Relaxed structures: GaAlAs2

The Al and Ga atoms of GaAlAs2 were arranged in different patterns on the sites that they share. All patterns used one cell of 16 atoms with 8 of these sites, and the atoms and the lattice relaxed.

GaAlAs2 (P1), relaxed in PBEsol (GPAW):
16
Lattice="-7.4588 2.0055 0.0039 -4.2311 -2.0055 -6.1444 -3.2278 -4.0116 6.1485" pbc="T T T"
As -6.048 -2.005 -4.479
As -10.034 -2.006 -3.971
Ga -9.846 -0.001 -2.553
Al -6.387 -2.005 -2.046
As -7.654 -4.011 -1.408
As -7.653 0 -1.408
As -11.663 -4.012 -0.89
As -4.204 -2.006 -0.894
Al -11.454 -2.006 0.511
Al -3.995 0 0.507
Ga -7.994 -4.011 1.032
Ga -7.994 0 1.032
As -9.275 -2.005 1.669
As -5.803 -4.012 2.173
Ga -5.615 -2.006 3.591
Al -9.615 -2.006 4.102

GaAlAs2 (Pmc21), relaxed in PBEsol (GPAW):
{"group": "Pmc2_1", "cell": {"a": 4.012, "b": 6.943, "c": 6.603}, "sites": [["Al", "2a", 0, 0.1669, 0.5011], ["As", "2a", 0, 0.1662, 0.1273], ["As", "2b", 0.5, 0.3326, 0.6259], ["Ga", "2b", 0.5, 0.3336, 0.0004]]}

GaAlAs2 (Cc), relaxed in PBEsol (GPAW):
{"group": "Cc", "cell": {"a": 8.019, "b": 13.895, "c": 7.723, "beta": 121.25}, "sites": [["Al", "4a", 0.1253, 0.4583, 0.4987], ["Al", "4a", 0.3746, 0.2919, 0.9993], ["As", "4a", 0.0611, 0.2918, 0.3738], ["As", "4a", 0.0622, 0.2084, 0.8729], ["As", "4a", 0.3112, 0.4581, 0.8726], ["As", "4a", 0.3126, 0.0414, 0.3742], ["Ga", "4a", 0.1247, 0.0417, 0], ["Ga", "4a", 0.3745, 0.2085, 0.4992]]}

GaAlAs2 (Pmn21), relaxed in PBEsol (GPAW):
{"group": "Pmn2_1", "cell": {"a": 4.01, "b": 6.946, "c": 6.603}, "sites": [["Al", "2a", 0, 0.5823, 0.0006], ["As", "2a", 0, 0.5828, 0.6271], ["As", "2a", 0, 0.9154, 0.1262], ["Ga", "2a", 0, 0.9169, 0.5008]]}
